Relaxed structures: MgB2

In MgB2, one Mg atom in 18 was replaced by As, Ru or Ta. All runs used one cell of 54 atoms, in which the atoms and the lattice relaxed.

As substituting for Mg in MgB2 (P6/mmm), 1 in 18, relaxed in r2SCAN:
{"group": "R-3m", "cell": {"a": 9.202, "c": 21.148}, "sites": [["As", "3a", 0, 0, 0], ["B", "18h", 0.1104, 0.5552, 0.5817], ["B", "18h", 0.1104, 0.5552, 0.7517], ["B", "18h", 0.1107, 0.5553, 0.4164], ["B", "18h", 0.1107, 0.5553, 0.9171], ["B", "18h", 0.111, 0.5555, 0.2504], ["B", "18h", 0.111, 0.5555, 0.0828], ["Mg", "3b", 0, 0, 0.5], ["Mg", "6c", 0, 0, 0.1678], ["Mg", "6c", 0, 0, 0.3333], ["Mg", "18f", 0, 0.334, 0], ["Mg", "18g", 0, 0.332, 0.5]]}

As substituting for Mg in MgB2 (P6/mmm), 1 in 18, relaxed in PBEsol:
{"group": "R-3m", "cell": {"a": 9.186, "c": 21.066}, "sites": [["As", "3a", 0, 0, 0], ["B", "18h", 0.1105, 0.5552, 0.7513], ["B", "18h", 0.1105, 0.5553, 0.5821], ["B", "18h", 0.1108, 0.5554, 0.4165], ["B", "18h", 0.1108, 0.5554, 0.917], ["B", "18h", 0.1111, 0.5555, 0.2503], ["B", "18h", 0.1111, 0.5555, 0.0829], ["Mg", "3b", 0, 0, 0.5], ["Mg", "6c", 0, 0, 0.1674], ["Mg", "6c", 0, 0, 0.3333], ["Mg", "18f", 0, 0.334, 0], ["Mg", "18g", 0, 0.3322, 0.5]]}

As substituting for Mg in MgB2 (P6/mmm), 1 in 18, relaxed in r2SCAN+SOC:
{"group": "R-3m", "cell": {"a": 9.201, "c": 21.153}, "sites": [["As", "3a", 0, 0, 0], ["B", "18h", 0.1104, 0.5552, 0.5817], ["B", "18h", 0.1104, 0.5552, 0.7517], ["B", "18h", 0.1107, 0.5553, 0.4164], ["B", "18h", 0.1107, 0.5553, 0.9171], ["B", "18h", 0.111, 0.5555, 0.2504], ["B", "18h", 0.111, 0.5555, 0.0828], ["Mg", "3b", 0, 0, 0.5], ["Mg", "6c", 0, 0, 0.1678], ["Mg", "6c", 0, 0, 0.3333], ["Mg", "18f", 0, 0.334, 0], ["Mg", "18g", 0, 0.332, 0.5]]}

Ru substituting for Mg in MgB2 (P6/mmm), 1 in 18, relaxed in r2SCAN:
{"group": "R-3m", "cell": {"a": 9.164, "c": 20.996}, "sites": [["B", "18h", 0.1095, 0.2189, 0.9179], ["B", "18h", 0.1095, 0.219, 0.0819], ["B", "18h", 0.1108, 0.2216, 0.7494], ["B", "18h", 0.111, 0.5555, 0.083], ["B", "18h", 0.111, 0.222, 0.2504], ["B", "18h", 0.111, 0.2221, 0.5841], ["Mg", "3b", 0, 0, 0.5], ["Mg", "6c", 0, 0, 0.1667], ["Mg", "6c", 0, 0, 0.3336], ["Mg", "18f", 0, 0.3309, 0], ["Mg", "18g", 0, 0.3336, 0.5], ["Ru", "3a", 0, 0, 0]]}

Ru substituting for Mg in MgB2 (P6/mmm), 1 in 18, relaxed in PBEsol:
{"group": "R-3m", "cell": {"a": 9.149, "c": 20.889}, "sites": [["B", "18h", 0.1094, 0.2189, 0.9183], ["B", "18h", 0.1095, 0.219, 0.0815], ["B", "18h", 0.1109, 0.2217, 0.7494], ["B", "18h", 0.111, 0.5555, 0.0831], ["B", "18h", 0.111, 0.2221, 0.2503], ["B", "18h", 0.1111, 0.5556, 0.2508], ["Mg", "3b", 0, 0, 0.5], ["Mg", "6c", 0, 0, 0.1665], ["Mg", "6c", 0, 0, 0.3335], ["Mg", "18f", 0, 0.3316, 0], ["Mg", "18g", 0, 0.3337, 0.5], ["Ru", "3a", 0, 0, 0]]}

Ru substituting for Mg in MgB2 (P6/mmm), 1 in 18, relaxed in r2SCAN+SOC:
{"group": "R-3m", "cell": {"a": 9.162, "c": 21.002}, "sites": [["B", "18h", 0.1095, 0.2189, 0.9179], ["B", "18h", 0.1095, 0.219, 0.0819], ["B", "18h", 0.1108, 0.2216, 0.7494], ["B", "18h", 0.111, 0.222, 0.2504], ["B", "18h", 0.111, 0.5555, 0.083], ["B", "18h", 0.111, 0.2221, 0.5841], ["Mg", "3b", 0, 0, 0.5], ["Mg", "6c", 0, 0, 0.1667], ["Mg", "6c", 0, 0, 0.3336], ["Mg", "18f", 0, 0.3309, 0], ["Mg", "18g", 0, 0.3336, 0.5], ["Ru", "3a", 0, 0, 0]]}

Ta substituting for Mg in MgB2 (P6/mmm), 1 in 18, relaxed in r2SCAN:
{"group": "R-3m", "cell": {"a": 9.204, "c": 20.955}, "sites": [["B", "18h", 0.1104, 0.2208, 0.7503], ["B", "18h", 0.1105, 0.5553, 0.7468], ["B", "18h", 0.1107, 0.2214, 0.5836], ["B", "18h", 0.1107, 0.5554, 0.5861], ["B", "18h", 0.1109, 0.2218, 0.2494], ["B", "18h", 0.1111, 0.2221, 0.4171], ["Mg", "3b", 0, 0, 0.5], ["Mg", "6c", 0, 0, 0.1661], ["Mg", "6c", 0, 0, 0.3333], ["Mg", "18f", 0, 0.3358, 0], ["Mg", "18g", 0, 0.3336, 0.5], ["Ta", "3a", 0, 0, 0]]}

Ta substituting for Mg in MgB2 (P6/mmm), 1 in 18, relaxed in PBEsol:
{"group": "R-3m", "cell": {"a": 9.188, "c": 20.873}, "sites": [["B", "18h", 0.1105, 0.2209, 0.7502], ["B", "18h", 0.1106, 0.5553, 0.7465], ["B", "18h", 0.1108, 0.2215, 0.5836], ["B", "18h", 0.1108, 0.5554, 0.5864], ["B", "18h", 0.1109, 0.2219, 0.2494], ["B", "18h", 0.1111, 0.2222, 0.4172], ["Mg", "3b", 0, 0, 0.5], ["Mg", "6c", 0, 0, 0.166], ["Mg", "6c", 0, 0, 0.3333], ["Mg", "18f", 0, 0.3361, 0], ["Mg", "18g", 0, 0.3337, 0.5], ["Ta", "3a", 0, 0, 0]]}

Ta substituting for Mg in MgB2 (P6/mmm), 1 in 18, relaxed in r2SCAN+SOC:
{"group": "R-3m", "cell": {"a": 9.203, "c": 20.957}, "sites": [["B", "18h", 0.1104, 0.2208, 0.7503], ["B", "18h", 0.1105, 0.5553, 0.7467], ["B", "18h", 0.1107, 0.2214, 0.5836], ["B", "18h", 0.1107, 0.5554, 0.5862], ["B", "18h", 0.1109, 0.2218, 0.2494], ["B", "18h", 0.1111, 0.2221, 0.4171], ["Mg", "3b", 0, 0, 0.5], ["Mg", "6c", 0, 0, 0.1661], ["Mg", "6c", 0, 0, 0.3333], ["Mg", "18f", 0, 0.3359, 0], ["Mg", "18g", 0, 0.3336, 0.5], ["Ta", "3a", 0, 0, 0]]}
